InBeN (P21/c)

InBeN was modelled from LiBeN (P21/c) by replacing Li by In.

Structure relaxed by PBEsol in a DFT program. Relaxed separately: the machine-learned potential PET-MAD-S 1.6 and r2SCAN+D4.

Computing times, on virtual CPUs of a shared Intel Xeon (Granite Rapids) server
Method | k-points | One run
PBEsol | 9×7×7 | 2.6 min on 1 CPU
r2SCAN+D4 | 9×7×7 | 4.5 min on 1 CPU
HSEsol | 5×4×4 | 4.3 min on 2 CPUs
PET-MAD-S 1.6 | n/a | 1.8 s on 1 CPU
One run is the wall time to compute the 12-atom cell from scratch, at fixed geometry with those k-points, plus any analysis of its bands, orbitals and charges, which differs between methods.

An atom moved by 0.8 Å as the cell relaxed, so its bonds may not be those that it was built with. The cell's proportions changed by 44% as it relaxed. The relaxed crystal lies within 0.1 Å of the higher symmetry Cmce. In a test of crystals so near a higher symmetry, about one in twenty had stopped over 1 meV per atom short of its minimum. The density of states is a broadened average over interpolated bands, and can be 20% or more from the value at the Fermi level itself.

The crystal is monoclinic (P21/c). Its primitive cell in extended XYZ format, in Å:
12
Lattice="6.0394 0 0.8885 0 5.0319 0 -3.5536 0 4.6707" pbc="T T T"
In 1.464 2.525 1.115
In 2.799 0.009 2.109
In 1.022 2.507 4.444
In -0.313 5.023 3.451
Be -1.245 1.991 1.638
Be 5.507 4.507 1.586
Be 3.73 3.041 3.921
Be -3.021 0.525 3.973
N 5.633 1.148 1.42
N -1.371 3.664 1.804
N -3.147 3.884 4.139
N 3.856 1.368 3.755

Property | PBEsol | PET-MAD-S 1.6 | r2SCAN+D4
Formation energy (eV/atom) | −0.408 | −0.472 | −0.501
Volume per atom (Å³) | 13.15 | 13.69 | 13.21
Bulk modulus (GPa) | 82 | 68 | n/a
Density of states within 0.4 eV of E_F (states/eV per atom) | 0.09 | n/a | 0.08
Shear modulus (GPa) | 51 | 43 | n/a
Debye temperature from elasticity (K) | 416 | 384 | n/a
Highest phonon at Γ (cm⁻¹) | 1035 | 1066 | n/a

It has no band gap in PBEsol, and the states at the Fermi level are mainly In p and In s.

At 0 K, PBEsol finds no imaginary vibration at the zone centre.